Relaxed structures: In5GaN6

In In5GaN6, every In atom was replaced by Al, Sc or Y. Each began in the structure of In5GaN6, and the atoms and the lattice relaxed within its symmetry.

In5GaN6 (P3m1), relaxed in LDA (GPAW):
{"group": "P3m1", "cell": {"a": 3.442, "c": 16.79}, "sites": [["Ga", "1a", 0, 0, 0.9981], ["In", "1a", 0, 0, 0.3293], ["In", "1a", 0, 0, 0.6699], ["In", "1c", "2/3", "1/3", 0.1589], ["In", "1c", "2/3", "1/3", 0.4996], ["In", "1c", "2/3", "1/3", 0.8402], ["N", "1a", 0, 0, 0.2023], ["N", "1a", 0, 0, 0.5429], ["N", "1a", 0, 0, 0.8823], ["N", "1c", "2/3", "1/3", 0.0308], ["N", "1c", "2/3", "1/3", 0.3726], ["N", "1c", "2/3", "1/3", 0.7132]]}

Al5GaN6 (P3m1), relaxed in LDA (GPAW):
{"group": "P3m1", "cell": {"a": 3.111, "c": 15.005}, "sites": [["Al", "1a", 0, 0, 0.3354], ["Al", "1a", 0, 0, 0.6649], ["Al", "1c", "2/3", "1/3", 0.1709], ["Al", "1c", "2/3", "1/3", 0.5002], ["Al", "1c", "2/3", "1/3", 0.8297], ["Ga", "1a", 0, 0, 0.9994], ["N", "1a", 0, 0, 0.2095], ["N", "1a", 0, 0, 0.539], ["N", "1a", 0, 0, 0.8677], ["N", "1c", "2/3", "1/3", 0.0452], ["N", "1c", "2/3", "1/3", 0.3743], ["N", "1c", "2/3", "1/3", 0.7038]]}

Sc5GaN6 (P-6m2), relaxed in r2SCAN (VASP):
{"group": "P-6m2", "cell": {"a": 3.681, "c": 13.402}, "sites": [["Ga", "1e", "2/3", "1/3", 0], ["N", "1c", "1/3", "2/3", 0], ["N", "1f", "2/3", "1/3", 0.5], ["N", "2h", "1/3", "2/3", 0.3315], ["N", "2i", "2/3", "1/3", 0.1629], ["Sc", "1d", "1/3", "2/3", 0.5], ["Sc", "2h", "1/3", "2/3", 0.1615], ["Sc", "2i", "2/3", "1/3", 0.3312]]}

Sc5GaN6 (P-6m2), relaxed in LDA (GPAW):
{"group": "P-6m2", "cell": {"a": 3.616, "c": 13.174}, "sites": [["Ga", "1e", "2/3", "1/3", 0], ["N", "1c", "1/3", "2/3", 0], ["N", "1f", "2/3", "1/3", 0.5], ["N", "2h", "1/3", "2/3", 0.332], ["N", "2i", "2/3", "1/3", 0.1651], ["Sc", "1d", "1/3", "2/3", 0.5], ["Sc", "2h", "1/3", "2/3", 0.1627], ["Sc", "2i", "2/3", "1/3", 0.3318]]}

Y5GaN6 (P-6m2), unstable to distortion according to a learned potential, relaxed in r2SCAN (VASP):
{"group": "P-6m2", "cell": {"a": 3.968, "c": 14.356}, "sites": [["Ga", "1e", "2/3", "1/3", 0], ["N", "1c", "1/3", "2/3", 0], ["N", "1f", "2/3", "1/3", 0.5], ["N", "2h", "1/3", "2/3", 0.3294], ["N", "2i", "2/3", "1/3", 0.1544], ["Y", "1d", "1/3", "2/3", 0.5], ["Y", "2h", "1/3", "2/3", 0.1547], ["Y", "2i", "2/3", "1/3", 0.3281]]}

Y5GaN6 (P-6m2), unstable to distortion according to a learned potential, relaxed in LDA (GPAW):
{"group": "P-6m2", "cell": {"a": 3.898, "c": 14.13}, "sites": [["Ga", "1e", "2/3", "1/3", 0], ["N", "1c", "1/3", "2/3", 0], ["N", "1f", "2/3", "1/3", 0.5], ["N", "2h", "1/3", "2/3", 0.3299], ["N", "2i", "2/3", "1/3", 0.1564], ["Y", "1d", "1/3", "2/3", 0.5], ["Y", "2h", "1/3", "2/3", 0.1557], ["Y", "2i", "2/3", "1/3", 0.3285]]}

Sc5GaN6 (P3m1), held on the lattice of In5GaN6, relaxed in r2SCAN (VASP):
{"group": "P3m1", "cell": {"a": 3.491, "c": 16.993}, "sites": [["Ga", "1a", 0, 0, 0.9955], ["N", "1a", 0, 0, 0.2028], ["N", "1a", 0, 0, 0.5419], ["N", "1a", 0, 0, 0.8779], ["N", "1c", "2/3", "1/3", 0.031], ["N", "1c", "2/3", "1/3", 0.3725], ["N", "1c", "2/3", "1/3", 0.7115], ["Sc", "1a", 0, 0, 0.332], ["Sc", "1a", 0, 0, 0.671], ["Sc", "1c", "2/3", "1/3", 0.1617], ["Sc", "1c", "2/3", "1/3", 0.5015], ["Sc", "1c", "2/3", "1/3", 0.8407]]}

Sc5GaN6 (P3m1), held on the lattice of In5GaN6, relaxed in LDA (GPAW):
{"group": "P3m1", "cell": {"a": 3.442, "c": 16.79}, "sites": [["Ga", "1a", 0, 0, 0.9961], ["N", "1a", 0, 0, 0.2042], ["N", "1a", 0, 0, 0.5414], ["N", "1a", 0, 0, 0.8759], ["N", "1c", "2/3", "1/3", 0.0329], ["N", "1c", "2/3", "1/3", 0.3728], ["N", "1c", "2/3", "1/3", 0.7101], ["Sc", "1a", 0, 0, 0.3328], ["Sc", "1a", 0, 0, 0.67], ["Sc", "1c", "2/3", "1/3", 0.1634], ["Sc", "1c", "2/3", "1/3", 0.5014], ["Sc", "1c", "2/3", "1/3", 0.8389]]}
